Computed properties of Hg2SnSiBi4 (I-4)

Hg2SnSiBi4 was modelled from Hg2SnSiAs4 (I-4) by replacing As by Bi.

Method
The geometry is from r2SCAN (our DFT code, 500 eV cutoff) under symmetry constraints. Values from the machine-learned potential SevenNet-0 follow a separate relaxation.

Computing times, on virtual CPUs of a shared AMD EPYC server
Method | k-points | One run
r2SCAN (our DFT code) | 8×8×8 | 4.5 min on 1 CPU
SCAN (VASP) | 8×8×8 | not given
HSEsol+SOC (our DFT code) | 5×5×5 | 4 min on 16 CPUs
HSE06 (our DFT code) | 8×8×8 | 96 s on 16 CPUs
SevenNet-0 | n/a | under 1 s on 1 CPU
One run is the wall time to compute the 8-atom cell from scratch, at fixed geometry with those k-points, plus any analysis of its bands, orbitals and charges, which differs between methods.

The density of states is a broadened average over interpolated bands, and can be 20% or more from the value at the Fermi level itself.

Structure
data_Hg2SnSiBi4
_symmetry_space_group_name_H-M 'I-4'
_symmetry_Int_Tables_number 82
_cell_length_a 6.688
_cell_length_b 6.688
_cell_length_c 12.954
_cell_angle_alpha 90
_cell_angle_beta 90
_cell_angle_gamma 90
loop_
_atom_site_label
_atom_site_fract_x
_atom_site_fract_y
_atom_site_fract_z
Si1 0 0.5 0.25
Bi1 0.2391 0.2665 0.3683
Sn1 0 0 0.5
Hg1 0 0 0
Hg2 0.5 0 0.25

Stability
At 0 K, r2SCAN finds a vibration that is very soft or unstable. In r2SCAN it is unstable against its elements.

Properties
Property | Method and value
Formation energy (eV/atom) | r2SCAN gives 0.193, SevenNet-0 gives 0.200
Volume per atom (Å³) | r2SCAN gives 36.22, SevenNet-0 gives 37.99
Bulk modulus (GPa) | SevenNet-0 gives 30
Density of states at E_F (states/eV per atom) | r2SCAN gives 0.13
Highest phonon at Γ (cm⁻¹) | r2SCAN gives 276, SevenNet-0 gives 223

It has no band gap in r2SCAN. It has none in HSE06 either.